Monoclinic Be3Mg2CdSe6 from first principles

Be3Mg2CdSe6 was derived from BeZnSe2 (P-4m2) by replacing Zn by Mg, then replacing 33.3% of the Mg by Cd in an ordered pattern.

r2SCAN: meta-GGA DFT (our DFT code), gave the structure
HSE06: hybrid DFT (VASP), at the r2SCAN geometry
PBEsol: plane-wave DFT (our DFT code), relaxed for itself
PET-MAD-S 1.6: machine-learned potential, relaxed for itself

Computing times, on virtual CPUs of a shared AMD EPYC server
Method | k-points | One run
r2SCAN (our DFT code) | 5×5×3 | 1.7 min on 1 CPU
PBEsol (our DFT code) | 5×5×3 | 62 s on 1 CPU
TM (VASP) | 5×5×3 | not given
r2SCAN+D4 (our DFT code) | 5×5×3 | 1.7 min on 2 CPUs
HSE06 (VASP) | 3×3×2 | not given
DD-RSH-CAM (VASP) | 3×3×2 | not given
PET-MAD-S 1.6 | n/a | under 1 s on 1 CPU
One run is the wall time to compute the 12-atom cell from scratch, at fixed geometry with those k-points, plus any analysis of its bands, orbitals and charges, which differs between methods. One run of DD-RSH-CAM (VASP) leaves out the run for its permittivity.

Monoclinic, C2 (No. 5), with a = 12.803 Å, b = 5.489 Å, c = 7.977 Å, β = 111.1°
Be 4c (0.3331, 0.000, 0.168), 2b (0, 0, 1/2)
Cd 2a (0, 0.999, 0)
Mg 4c (0.3331, 0.000, 0.666)
Se 4c (0.1830, 0.742, 0.073), 4c (0.3453, 0.251, 0.405), 4c (0.0119, 0.256, 0.732)

Mg has 4 Se at 2.54 to 2.55 Å; Be has 4 Se at 2.29 to 2.30 Å; Cd has 4 Se at 2.61 Å.

Band gap (eV): r2SCAN gives 2.97, HSE06 gives 3.37, PBEsol gives 2.28
Formation energy (eV/atom): r2SCAN gives −1.009, PBEsol gives −0.831, PET-MAD-S 1.6 gives −1.020
Volume per atom (Å³): r2SCAN gives 21.79, PBEsol gives 21.41, PET-MAD-S 1.6 gives 21.79
Mean static permittivity: r2SCAN gives 8.3, PBEsol gives 8.8
Bulk modulus (GPa): PBEsol gives 62, PET-MAD-S 1.6 gives 59
Harmonic-mean electron mass (m_e): r2SCAN gives 0.222, PBEsol gives 0.193

In r2SCAN the gap is direct in this ordered cell; the valence edge is mainly Se p.

At 0 K, r2SCAN finds no imaginary vibration at the zone centre.